Relaxed structures: Ta6Nb5

One point defect at a time was put into Ta6Nb5: Nb vacancy (next to 3 Nb and 5 Ta); Nb-on-Ta antisite (site 1 of 3); Ta vacancy (site 3 of 3). The perfect cell has 33 atoms. Its lattice was held, and the atoms relaxed.

Ta6Nb5 (C2/m), relaxed in PBEsol:
{"group": "C2/m", "cell": {"a": 13.529, "b": 4.636, "c": 7.128, "beta": 119.96}, "sites": [["Nb", "2a", 0, 0, 0], ["Nb", "4i", 0.1377, 0.5, 0.1859], ["Nb", "4i", 0.226, 0.5, 0.6344], ["Ta", "4i", 0.0477, 0.5, 0.7297], ["Ta", "4i", 0.089, 0, 0.4521], ["Ta", "4i", 0.1821, 0, 0.9105]]}

A neutral Nb vacancy (next to 3 Nb and 5 Ta) in Ta6Nb5 (C2/m), 33-atom cell, relaxed in r2SCAN:
32
Lattice="-3.5961 0 6.2086 6.8345 -7.0245 -0.0131 6.8345 7.0245 -0.0131" pbc="T T T"
Ta 4.071 -2.386 0.502
Ta 4.071 2.386 0.502
Ta 10.86 0 0.555
Nb 8.118 -4.796 1.193
Nb 7.994 0 1.155
Nb 8.118 4.796 1.193
Ta 5.239 -4.695 1.67
Ta 5.02 0 1.713
Ta 5.239 4.695 1.67
Nb 9.271 -2.362 2.254
Nb 9.271 2.362 2.254
Ta 6.394 -2.334 2.775
Ta -0.375 0 2.797
Ta 6.394 2.334 2.775
Ta 3.633 -2.263 3.357
Ta 10.501 0 3.372
Ta 3.633 2.263 3.357
Nb 0.781 -2.362 3.948
Nb 7.631 0 3.884
Nb 0.781 2.362 3.948
Ta 4.872 -4.692 4.521
Ta 4.872 4.692 4.521
Ta 4.892 0 4.593
Nb 2.014 0 4.94
Nb 2.059 -4.672 5.031
Nb 2.059 4.672 5.031
Ta 6.019 -2.346 5.648
Ta 6.019 2.346 5.648
Ta -0.76 0 5.729
Nb 10.054 0 6.133
Nb 3.235 -2.317 6.188
Nb 3.235 2.317 6.188

A neutral Nb vacancy (next to 3 Nb and 5 Ta) in Ta6Nb5 (C2/m), 33-atom cell, relaxed in PBEsol:
32
Lattice="-3.5534 0 6.1796 6.7644 -6.9546 -0.0067 6.7644 6.9546 -0.0067" pbc="T T T"
Ta 4.023 -2.355 0.511
Ta 4.023 2.355 0.511
Ta 10.756 0 0.562
Nb 7.918 0 1.147
Nb 8.022 -4.729 1.184
Nb 8.022 4.729 1.184
Ta 5.186 -4.644 1.674
Ta 4.999 0 1.705
Ta 5.186 4.644 1.674
Nb 9.176 -2.337 2.249
Nb 9.176 2.337 2.249
Ta 6.345 -2.313 2.774
Ta -0.356 0 2.79
Ta 6.345 2.313 2.774
Ta 3.591 -2.243 3.345
Ta 3.591 2.243 3.345
Ta 10.392 0 3.365
Nb 0.781 -2.334 3.937
Nb 7.556 0 3.878
Nb 0.781 2.334 3.937
Ta 4.821 -4.644 4.499
Ta 4.821 4.644 4.499
Ta 4.843 0 4.563
Nb 2.003 0 4.944
Nb 2.046 -4.624 5.016
Nb 2.046 4.624 5.016
Ta 5.962 -2.323 5.628
Ta 5.962 2.323 5.628
Ta -0.76 0 5.698
Nb 9.957 0 6.122
Nb 3.205 -2.294 6.172
Nb 3.205 2.294 6.172

A neutral Nb-on-Ta antisite (site 1 of 3) in Ta6Nb5 (C2/m), 33-atom cell, relaxed in r2SCAN:
33
Lattice="-3.5961 0 6.2086 6.8345 -7.0245 -0.0131 6.8345 7.0245 -0.0131" pbc="T T T"
Nb 0.002 0 0.012
Ta 4.023 -2.342 0.544
Ta 10.841 0 0.52
Ta 4.023 2.342 0.544
Nb 8.058 -4.668 1.138
Nb 8.048 0 1.149
Nb 8.058 4.668 1.138
Ta 5.207 -4.69 1.665
Ta 5.201 0 1.661
Ta 5.207 4.69 1.665
Nb 9.273 -2.338 2.256
Nb 2.43 0 2.266
Nb 9.273 2.338 2.256
Ta 6.417 -2.341 2.787
Nb -0.41 0 2.798
Ta 6.417 2.341 2.787
Ta 3.65 -2.338 3.393
Ta 10.501 0 3.383
Ta 3.65 2.338 3.393
Nb 0.8 -2.335 3.924
Nb 7.644 0 3.918
Nb 0.8 2.335 3.924
Ta 4.859 -4.671 4.527
Ta 4.874 0 4.516
Ta 4.859 4.671 4.527
Nb 2.02 -4.682 5.042
Nb 2.02 4.682 5.042
Nb 2.035 0 5.052
Ta 6.053 -2.343 5.635
Ta -0.784 0 5.641
Ta 6.053 2.343 5.635
Nb 3.237 -2.34 6.195
Nb 3.237 2.34 6.195

A neutral Nb-on-Ta antisite (site 1 of 3) in Ta6Nb5 (C2/m), 33-atom cell, relaxed in PBEsol:
33
Lattice="-3.5534 0 6.1796 6.7644 -6.9546 -0.0067 6.7644 6.9546 -0.0067" pbc="T T T"
Nb 6.762 -2.317 -0.006
Nb 0.002 0 0.009
Nb 6.762 2.317 -0.006
Ta 3.983 -2.319 0.548
Ta 10.737 0 0.53
Ta 3.983 2.319 0.548
Nb 7.973 -4.624 1.135
Nb 7.966 0 1.146
Nb 7.973 4.624 1.135
Ta 5.162 -4.643 1.667
Ta 5.155 0 1.664
Ta 5.162 4.643 1.667
Nb 9.177 -2.316 2.251
Nb 2.401 0 2.257
Nb 9.177 2.316 2.251
Ta 6.361 -2.317 2.786
Nb -0.396 0 2.791
Ta 6.361 2.317 2.786
Ta 3.608 -2.315 3.379
Ta 10.389 0 3.373
Ta 3.608 2.315 3.379
Nb 0.798 -2.312 3.913
Nb 7.572 0 3.911
Nb 0.798 2.312 3.913
Ta 4.808 -4.626 4.508
Ta 4.82 0 4.499
Ta 4.808 4.626 4.508
Nb 2.007 -4.636 5.026
Nb 2.017 0 5.039
Nb 2.007 4.636 5.026
Ta 5.994 -2.319 5.617
Ta -0.772 0 5.617
Ta 5.994 2.319 5.617

A neutral Ta vacancy (site 3 of 3) in Ta6Nb5 (C2/m), 33-atom cell, relaxed in r2SCAN:
32
Lattice="-3.5961 0 6.2086 6.8345 -7.0245 -0.0131 6.8345 7.0245 -0.0131" pbc="T T T"
Nb 0.008 0 0.04
Ta 10.843 0 0.53
Ta 4.073 -2.247 0.598
Ta 4.073 2.247 0.598
Nb 7.987 0 1.145
Nb 8.076 -4.693 1.155
Nb 8.076 4.693 1.155
Ta 5.202 -4.673 1.664
Ta 5.202 4.673 1.664
Nb 9.236 -2.319 2.232
Nb 2.585 0 2.233
Nb 9.236 2.319 2.232
Ta 6.341 -2.236 2.747
Ta 6.341 2.236 2.747
Ta -0.371 0 2.802
Ta 10.488 0 3.34
Ta 3.593 -2.399 3.437
Ta 3.593 2.399 3.437
Nb 0.801 -2.327 3.935
Nb 0.801 2.327 3.935
Nb 7.672 0 3.981
Ta 4.861 0 4.399
Ta 4.897 -4.686 4.511
Ta 4.897 4.686 4.511
Nb 1.993 -4.68 5.053
Nb 2.033 0 5.136
Nb 1.993 4.68 5.053
Ta 6.052 -2.333 5.632
Ta -0.819 0 5.586
Ta 6.052 2.333 5.632
Nb 3.274 -2.376 6.17
Nb 3.274 2.376 6.17

A neutral Ta vacancy (site 3 of 3) in Ta6Nb5 (C2/m), 33-atom cell, relaxed in PBEsol:
32
Lattice="-3.5534 0 6.1796 6.7644 -6.9546 -0.0067 6.7644 6.9546 -0.0067" pbc="T T T"
Nb 0.012 0 0.041
Ta 10.731 0 0.54
Ta 4.029 -2.231 0.595
Ta 4.029 2.231 0.595
Nb 7.904 0 1.143
Nb 7.984 -4.641 1.153
Nb 7.984 4.641 1.153
Ta 5.156 -4.624 1.667
Ta 5.156 4.624 1.667
Nb 9.147 -2.305 2.229
Nb 2.542 0 2.228
Nb 9.147 2.305 2.229
Ta 6.298 -2.226 2.749
Ta 6.298 2.226 2.749
Ta -0.364 0 2.796
Ta 10.369 0 3.338
Ta 3.561 -2.363 3.416
Ta 3.561 2.363 3.416
Nb 0.803 -2.303 3.917
Nb 0.803 2.303 3.917
Nb 7.6 0 3.965
Ta 4.818 0 4.395
Ta 4.845 -4.637 4.495
Ta 4.845 4.637 4.495
Nb 1.976 -4.629 5.039
Nb 1.976 4.629 5.039
Nb 2.017 0 5.107
Ta 5.993 -2.31 5.617
Ta -0.803 0 5.573
Ta 5.993 2.31 5.617
Nb 3.243 -2.342 6.148
Nb 3.243 2.342 6.148
